Magnetic moments of LiCrMn3O8 (R3m)

The starting structure is Materials Project mp-756504.

VASP relaxed the atoms and the lattice in PBE+U, with PBE PAW potentials (Li_sv, O, Cr_pv, Mn_pv), a 520 eV cutoff, Gaussian smearing of 0.05 eV, U = 3.7 eV on Cr d, U = 3.9 eV on Mn d and 5×5×5 k-points along the computed cell's own vectors. r2SCAN was run once at that geometry, with no U, from the same starting spins. Its potential for Cr has the 3p shell in the core. The spins are collinear and spin–orbit coupling is left out, so no moment has an orbital part. An atom's moment is the part within a sphere round it, so the atoms' moments needn't add up to the cell's. In a test, such moments on V to Ni lay typically 0.2 to 0.4 μB from measured ordered moments. In a test, a search of spin orders like the one below ended with antiparallel spins for three in four known antiferromagnets, and with parallel ones for seven in eight ferromagnets.

Computing times, on virtual CPUs of a shared Intel Xeon server
Method | k-points | Work | Runs | Total CPU time
PBE+U (VASP) | 5×5×5 | 1 cell of 13 atoms, relaxed | 5 | 2.1 h
r2SCAN (VASP) | 5×5×5 | 1 cell of 13 atoms, fixed geometry | 1 | 24 min
A total includes any relaxation, mostly from another method's geometry, and further runs for band edges, spin states, other properties or references, whose cells and meshes can differ.

The PBE+U formation energy is against the pure elements, each relaxed by the same method but with no U on Cr or Mn. It includes the fitted corrections of Wang et al. (2021) that the Materials Project uses: −0.687 eV for each O, −1.999 eV for each Cr and −1.668 eV for each Mn. In a test on known compounds, such values lay typically 0.05 eV per atom from measured enthalpies, and over 0.18 in one case of ten. It doesn't show whether the crystal is stable against other compounds.

The crystal is trigonal, R3m (No. 160, hexagonal axes), with a = 5.825 Å, c = 14.590 Å. These and the sites are of the conventional cell, and the computed one has 13 atoms.

Element | Site | Position | Spin moment in PBE+U (μB) | Spin moment in r2SCAN (μB)
Li | 3a | 0, 0, 0.1207 | 0.00 | 0.00
O | 3a | 0, 0, 0.7346 | −0.15 | −0.05
O | 9b | 0.0367, 0.5183, 0.2595 | −0.12 | −0.03
O | 9b | 0.1834, 0.3667, 0.0757 | −0.07 | 0.00
O | 3a | 0, 0, 0.2637 | −0.10 | −0.02
Cr | 3a | 0, 0, 0.5010 | 2.96 | 2.87
Mn | 9b | 0.1679, 0.3359, 0.3331 | 3.24 | 3.02

Net spin moment of the 13-atom cell: PBE+U gives 12.00 μB, r2SCAN gives 12.00 μB
Formation energy: PBE+U gives −2.030 eV/atom
Volume: PBE+U gives 10.99 Å³ per atom

In PBE+U the state given has parallel spins, and a gap at the computed k-points. Its spins started with sizes of 4 μB on Cr and 5 μB on Mn. The crystal was first relaxed from a start with parallel spins, and two other patterns of signs were then tried at that geometry. The first state is the one given. The nearest other had antiparallel spins that cancel, and lay 8 meV per atom of Cr or Mn above it. So small a difference leaves the true order open. The relaxation kept the symmetry of the atoms and their starting spins. Any distortions of under 0.02 Å were then averaged out.